Computed properties of CuCNSe (P63mc)

This crystal was built from CuCNS (P63mc) by replacing S by Se.

VASP relaxed the cell in r2SCAN, with PBE PAW potentials (C, N, Cu, Se), a 520 eV cutoff, Gaussian smearing of 0.02 eV. That geometry also served for the hybrid HSE06 (VASP). A copy was also relaxed with PBEsol (VASP).

Computing times, on virtual CPUs of a shared Intel Xeon server
Method | k-points | One run
r2SCAN (VASP) | 9×9×3 | 4.9 min on 1 CPU
PBEsol (VASP) | 9×9×3 | 75 s on 1 CPU
SCAN+rVV10 (VASP) | 9×9×3 | 6.8 min on 1 CPU
TPSSh (VASP) | 5×5×2 | 3.8 min on 6 CPUs
HSE06 (VASP) | 5×5×2 | 3.5 min on 6 CPUs
HSE06+BSE (VASP) | 8×8×3 | 13 min on 16 CPUs
One run is the wall time to compute the 8-atom cell from scratch, at fixed geometry with those k-points, plus any analysis of its bands, orbitals and charges, which differs between methods. The time of a method with +BSE in its name includes its semilocal bands and screening, but not the run whose gap it borrows.

The formation energy's elemental references include diamond-cubic C. Optical values are for the mean permittivity over polarisations, from direct transitions, broadened by 0.1 eV or more, and lack excitons, local fields and phonons. They have a k-mesh of their own (16×16×6), which can leave them a few per cent off. For HSE06 they come from the transitions of r2SCAN, all moved by the difference between the direct gaps, which can jump by a few tenths of an eV where that gap changes its k-point or its bands. The onset of absorption is not the band gap. In tests on known crystals, it was typically 23% too low in PBEsol and 8% too low in r2SCAN, but 9% too high with the hybrid HSE06.

Property | Method and value
Band gap (eV) | r2SCAN gives 2.17, HSE06 gives 3.14, PBEsol gives 1.82
Formation energy (eV/atom) | r2SCAN gives 0.213, PBEsol gives 0.286
Volume per atom (Å³) | r2SCAN gives 19.55, PBEsol gives 19.22
Onset of strong absorption (10 per μm), in eV | r2SCAN gives 3.38, HSE06 gives 4.23, PBEsol gives 3.07

In r2SCAN the gap is direct; the valence edge is mainly Cu d and Se p. Excitons were added by the Bethe-Salpeter equation (HSE06+BSE, in VASP), on r2SCAN bands moved rigidly to the gap of HSE06. The equation's k-mesh and limited bands can put its refractive index 5% off, or 10% near the absorption edge. HSE06's gap is often 1 to 3 eV too narrow in a wide-gap crystal, and about 1 eV in a thin film, which puts the excitons too low by as much, and an index up to 15% too high. In HSE06+BSE, the mean refractive index at 589 nm is 2.43.

At 0 K, PBEsol finds no imaginary vibration at the zone centre. In r2SCAN it is unstable against its elements.

The crystal is hexagonal (P63mc). Its primitive cell in JSON:
{"lattice_angstrom": [[4.0151, 0.0, 0.0], [-2.0075, 3.4772, 0.0], [0.0, 0.0, 11.2012]], "species": ["C", "C", "N", "N", "Se", "Se", "Cu", "Cu"], "fractional": [[0.3333, 0.6667, 0.2748], [0.6667, 0.3333, 0.7748], [0.3333, 0.6667, 0.1705], [0.6667, 0.3333, 0.6705], [0.3333, 0.6667, 0.4375], [0.6667, 0.3333, 0.9375], [0.3333, 0.6667, 0.0023], [0.6667, 0.3333, 0.5023]]}